Relaxed structures: Hf2ZrTiO8

A uniaxial stress strained Hf2ZrTiO8 along [001]. Positive strain is tensile. Indices refer to the conventional cell of the ordered crystal (C222). On the tetragonal axes of the simpler crystal in which Ti and Zr aren't told apart, [001] is of the type <110>. The atoms and the rest of the lattice relaxed, so that the only stress is the imposed one.

Hf2ZrTiO8 (C222), relaxed in PBEsol (Quantum ESPRESSO):
{"group": "C222", "cell": {"a": 5.541, "b": 10.326, "c": 5.55}, "sites": [["Hf", "4k", 0.25, 0.25, 0.7551], ["O", "4g", 0, 0.3035, 0], ["O", "4h", 0, 0.203, 0.5], ["O", "8l", 0.2427, 0.4562, 0.7596], ["Ti", "2b", 0, 0.5, 0], ["Zr", "2d", 0, 0, 0.5]]}

Hf2ZrTiO8 (C222), -0.8% uniaxial strain along [001], relaxed in r2SCAN (VASP):
{"group": "C222", "cell": {"a": 5.59, "b": 10.363, "c": 5.531}, "sites": [["Hf", "4k", 0.25, 0.25, 0.755], ["O", "4g", 0, 0.3028, 0], ["O", "4h", 0, 0.2034, 0.5], ["O", "8l", 0.2426, 0.4557, 0.7594], ["Ti", "2b", 0, 0.5, 0], ["Zr", "2d", 0, 0, 0.5]]}

Hf2ZrTiO8 (C222), -0.8% uniaxial strain along [001], relaxed in PBEsol (Quantum ESPRESSO):
{"group": "C222", "cell": {"a": 5.564, "b": 10.354, "c": 5.506}, "sites": [["Hf", "4k", 0.25, 0.25, 0.7551], ["O", "4g", 0, 0.3037, 0], ["O", "4h", 0, 0.2026, 0.5], ["O", "8l", 0.2425, 0.4558, 0.7595], ["Ti", "2b", 0, 0.5, 0], ["Zr", "2d", 0, 0, 0.5]]}

Hf2ZrTiO8 (C222), +0.8% uniaxial strain along [001], relaxed in r2SCAN (VASP):
{"group": "C222", "cell": {"a": 5.543, "b": 10.312, "c": 5.62}, "sites": [["Hf", "4k", 0.25, 0.25, 0.7551], ["O", "4g", 0, 0.3024, 0], ["O", "4h", 0, 0.2042, 0.5], ["O", "8l", 0.2431, 0.4564, 0.7597], ["Ti", "2b", 0, 0.5, 0], ["Zr", "2d", 0, 0, 0.5]]}

Hf2ZrTiO8 (C222), +0.8% uniaxial strain along [001], relaxed in PBEsol (Quantum ESPRESSO):
{"group": "C222", "cell": {"a": 5.518, "b": 10.3, "c": 5.595}, "sites": [["Hf", "4k", 0.25, 0.25, 0.7551], ["O", "4g", 0, 0.3032, 0], ["O", "4h", 0, 0.2034, 0.5], ["O", "8l", 0.243, 0.4565, 0.7598], ["Ti", "2b", 0, 0.5, 0], ["Zr", "2d", 0, 0, 0.5]]}

Hf2ZrTiO8 (C222), +1.6% uniaxial strain along [001], relaxed in r2SCAN (VASP):
{"group": "C222", "cell": {"a": 5.519, "b": 10.286, "c": 5.665}, "sites": [["Hf", "4k", 0.25, 0.25, 0.7551], ["O", "4g", 0, 0.3022, 0], ["O", "4h", 0, 0.2045, 0.5], ["O", "8l", 0.2433, 0.4567, 0.7598], ["Ti", "2b", 0, 0.5, 0], ["Zr", "2d", 0, 0, 0.5]]}

Hf2ZrTiO8 (C222), +1.6% uniaxial strain along [001], relaxed in PBEsol (Quantum ESPRESSO):
{"group": "C222", "cell": {"a": 5.495, "b": 10.274, "c": 5.639}, "sites": [["Hf", "4k", 0.25, 0.25, 0.7552], ["O", "4g", 0, 0.303, 0], ["O", "4h", 0, 0.2038, 0.5], ["O", "8l", 0.2432, 0.4568, 0.7599], ["Ti", "2b", 0, 0.5, 0], ["Zr", "2d", 0, 0, 0.5]]}

Hf2ZrTiO8 (C222), +1.6% uniaxial strain along [001], other dimensions held, relaxed in r2SCAN (VASP):
{"group": "C222", "cell": {"a": 5.566, "b": 10.338, "c": 5.665}, "sites": [["Hf", "4k", 0.25, 0.25, 0.7551], ["O", "4g", 0, 0.3023, 0], ["O", "4h", 0, 0.204, 0.5], ["O", "8l", 0.2432, 0.4561, 0.7597], ["Ti", "2b", 0, 0.5, 0], ["Zr", "2d", 0, 0, 0.5]]}

Hf2ZrTiO8 (C222), +1.6% uniaxial strain along [001], other dimensions held, relaxed in PBEsol (Quantum ESPRESSO):
{"group": "C222", "cell": {"a": 5.541, "b": 10.326, "c": 5.639}, "sites": [["Hf", "4k", 0.25, 0.25, 0.7552], ["O", "4g", 0, 0.3032, 0], ["O", "4h", 0, 0.2033, 0.5], ["O", "8l", 0.243, 0.4563, 0.7598], ["Ti", "2b", 0, 0.5, 0], ["Zr", "2d", 0, 0, 0.5]]}
